Relaxed structures: Cs2LiAgBr4

In Cs2LiAgBr4, a fraction x of the Br atoms was replaced by Cl. Every composition used one cell of 8 atoms with 4 of these sites, and the atoms and the lattice relaxed.

Cs2LiAgBr4 (P4mm), unstable to distortion according to a learned potential, relaxed in PBEsol (GPAW):
{"group": "P4mm", "cell": {"a": 5.165, "c": 10.001}, "sites": [["Ag", "1b", 0.5, 0.5, 0.7915], ["Br", "1a", 0, 0, 0.3563], ["Br", "1b", 0.5, 0.5, 0.051], ["Br", "2c", 0, 0.5, 0.6864], ["Cs", "1a", 0, 0, 0.9961], ["Cs", "1b", 0.5, 0.5, 0.4048], ["Li", "1a", 0, 0, 0.6042]]}

Cs2LiAgBr4 (P4mm), unstable to distortion according to a learned potential, relaxed in r2SCAN (VASP):
{"group": "P4mm", "cell": {"a": 5.249, "c": 10.122}, "sites": [["Ag", "1b", 0.5, 0.5, 0.7905], ["Br", "1a", 0, 0, 0.3592], ["Br", "1b", 0.5, 0.5, 0.0507], ["Br", "2c", 0, 0.5, 0.6859], ["Cs", "1a", 0, 0, 0.9958], ["Cs", "1b", 0.5, 0.5, 0.4049], ["Li", "1a", 0, 0, 0.6039]]}

Cs2LiAgBr4 (P4mm), unstable to distortion according to a learned potential, relaxed in rVV10 (Quantum ESPRESSO):
{"group": "P4mm", "cell": {"a": 5.205, "c": 10.083}, "sites": [["Ag", "1b", 0.5, 0.5, 0.797], ["Br", "1a", 0, 0, 0.3534], ["Br", "1b", 0.5, 0.5, 0.0593], ["Br", "2c", 0, 0.5, 0.6823], ["Cs", "1a", 0, 0, 0.9964], ["Cs", "1b", 0.5, 0.5, 0.4055], ["Li", "1a", 0, 0, 0.6005]]}

Cs2LiAgBr4 (P4mm), unstable to distortion according to a learned potential, relaxed in r2SCAN+D3(BJ) (GPAW):
{"group": "P4mm", "cell": {"a": 5.206, "c": 10.048}, "sites": [["Ag", "1b", 0.5, 0.5, 0.7926], ["Br", "1a", 0, 0, 0.3562], ["Br", "1b", 0.5, 0.5, 0.0541], ["Br", "2c", 0, 0.5, 0.6852], ["Cs", "1a", 0, 0, 0.9948], ["Cs", "1b", 0.5, 0.5, 0.4054], ["Li", "1a", 0, 0, 0.6033]]}

Cs2LiAgBr3Cl (P4mm), unstable to distortion according to a learned potential, relaxed in PBEsol (GPAW):
{"group": "P4mm", "cell": {"a": 5.139, "c": 9.87}, "sites": [["Ag", "1b", 0.5, 0.5, 0.7907], ["Br", "1b", 0.5, 0.5, 0.0535], ["Br", "2c", 0, 0.5, 0.6838], ["Cl", "1a", 0, 0, 0.361], ["Cs", "1a", 0, 0, 0.0042], ["Cs", "1b", 0.5, 0.5, 0.4049], ["Li", "1a", 0, 0, 0.595]]}

Cs2LiAgBr3Cl (P4mm), unstable to distortion according to a learned potential, relaxed in r2SCAN (VASP):
{"group": "P4mm", "cell": {"a": 5.223, "c": 9.995}, "sites": [["Ag", "1b", 0.5, 0.5, 0.7888], ["Br", "1b", 0.5, 0.5, 0.0523], ["Br", "2c", 0, 0.5, 0.6832], ["Cl", "1a", 0, 0, 0.3656], ["Cs", "1a", 0, 0, 0.0031], ["Cs", "1b", 0.5, 0.5, 0.4045], ["Li", "1a", 0, 0, 0.5961]]}

Cs2LiAgBr2Cl2 (Pmm2), unstable to distortion according to a learned potential, relaxed in r2SCAN (VASP):
{"group": "Pmm2", "cell": {"a": 5.075, "b": 5.163, "c": 9.924}, "sites": [["Ag", "1d", 0.5, 0.5, 0.7942], ["Br", "1a", 0, 0, 0.3581], ["Br", "1b", 0, 0.5, 0.6863], ["Cl", "1c", 0.5, 0, 0.6852], ["Cl", "1d", 0.5, 0.5, 0.0477], ["Cs", "1a", 0, 0, 0.9955], ["Cs", "1d", 0.5, 0.5, 0.4006], ["Li", "1a", 0, 0, 0.6092]]}

Cs2LiAgBr2Cl2 (Pmm2), unstable to distortion according to a learned potential, relaxed in rVV10 (Quantum ESPRESSO):
{"group": "Pmm2", "cell": {"a": 4.981, "b": 5.178, "c": 9.885}, "sites": [["Ag", "1d", 0.5, 0.5, 0.801], ["Br", "1a", 0, 0, 0.3528], ["Br", "1b", 0, 0.5, 0.6791], ["Cl", "1c", 0.5, 0, 0.6865], ["Cl", "1d", 0.5, 0.5, 0.0564], ["Cs", "1a", 0, 0, 0.9959], ["Cs", "1d", 0.5, 0.5, 0.3992], ["Li", "1a", 0, 0, 0.6059]]}

Cs2LiAgBr2Cl2 (Pmm2), unstable to distortion according to a learned potential, relaxed in r2SCAN+D3(BJ) (GPAW):
{"group": "Pmm2", "cell": {"a": 5.044, "b": 5.112, "c": 9.841}, "sites": [["Ag", "1d", 0.5, 0.5, 0.7962], ["Br", "1a", 0, 0, 0.3552], ["Br", "1b", 0, 0.5, 0.6859], ["Cl", "1c", 0.5, 0, 0.6845], ["Cl", "1d", 0.5, 0.5, 0.0513], ["Cs", "1a", 0, 0, 0.9945], ["Cs", "1d", 0.5, 0.5, 0.4009], ["Li", "1a", 0, 0, 0.6083]]}

Cs2LiAgBrCl3 (Pmm2), unstable to distortion according to a learned potential, relaxed in PBEsol (GPAW):
{"group": "Pmm2", "cell": {"a": 4.964, "b": 5.036, "c": 9.668}, "sites": [["Ag", "1d", 0.5, 0.5, 0.2048], ["Br", "1c", 0.5, 0, 0.3081], ["Cl", "1a", 0, 0, 0.6406], ["Cl", "1b", 0, 0.5, 0.3259], ["Cl", "1d", 0.5, 0.5, 0.9486], ["Cs", "1a", 0, 0, 0.995], ["Cs", "1d", 0.5, 0.5, 0.5995], ["Li", "1a", 0, 0, 0.4007]]}

Cs2LiAgBrCl3 (Pmm2), unstable to distortion according to a learned potential, relaxed in r2SCAN (VASP):
{"group": "Pmm2", "cell": {"a": 5.027, "b": 5.132, "c": 9.788}, "sites": [["Ag", "1d", 0.5, 0.5, 0.2071], ["Br", "1c", 0.5, 0, 0.3085], ["Cl", "1a", 0, 0, 0.6365], ["Cl", "1b", 0, 0.5, 0.3265], ["Cl", "1d", 0.5, 0.5, 0.9496], ["Cs", "1a", 0, 0, 0.9951], ["Cs", "1d", 0.5, 0.5, 0.5998], ["Li", "1a", 0, 0, 0.4001]]}

Cs2LiAgCl4 (P4mm), unstable to distortion according to a learned potential, relaxed in HSE06 (VASP):
{"group": "P4mm", "cell": {"a": 5.016, "c": 9.835}, "sites": [["Ag", "1b", 0.5, 0.5, 0.7884], ["Cl", "1a", 0, 0, 0.3667], ["Cl", "1b", 0.5, 0.5, 0.0464], ["Cl", "2c", 0, 0.5, 0.6808], ["Cs", "1a", 0, 0, 0.0086], ["Cs", "1b", 0.5, 0.5, 0.4011], ["Li", "1a", 0, 0, 0.604]]}

Cs2LiAgCl4 (P4mm), unstable to distortion according to a learned potential, relaxed in r2SCAN (VASP):
{"group": "P4mm", "cell": {"a": 4.985, "c": 9.709}, "sites": [["Ag", "1b", 0.5, 0.5, 0.7907], ["Cl", "1a", 0, 0, 0.3643], ["Cl", "1b", 0.5, 0.5, 0.0499], ["Cl", "2c", 0, 0.5, 0.6823], ["Cs", "1a", 0, 0, 0.0011], ["Cs", "1b", 0.5, 0.5, 0.403], ["Li", "1a", 0, 0, 0.6033]]}

Cs2LiAgCl4 (P4mm), unstable to distortion according to a learned potential, relaxed in rVV10 (Quantum ESPRESSO):
{"group": "P4mm", "cell": {"a": 4.946, "c": 9.683}, "sites": [["Ag", "1b", 0.5, 0.5, 0.7963], ["Cl", "1a", 0, 0, 0.3595], ["Cl", "1b", 0.5, 0.5, 0.0572], ["Cl", "2c", 0, 0.5, 0.6784], ["Cs", "1a", 0, 0, 0.0034], ["Cs", "1b", 0.5, 0.5, 0.4026], ["Li", "1a", 0, 0, 0.601]]}

Cs2LiAgCl4 (P4mm), unstable to distortion according to a learned potential, relaxed in r2SCAN+D3(BJ) (GPAW):
{"group": "P4mm", "cell": {"a": 4.942, "c": 9.631}, "sites": [["Ag", "1b", 0.5, 0.5, 0.793], ["Cl", "1a", 0, 0, 0.3611], ["Cl", "1b", 0.5, 0.5, 0.0532], ["Cl", "2c", 0, 0.5, 0.6817], ["Cs", "1a", 0, 0, 0.9998], ["Cs", "1b", 0.5, 0.5, 0.4027], ["Li", "1a", 0, 0, 0.6036]]}
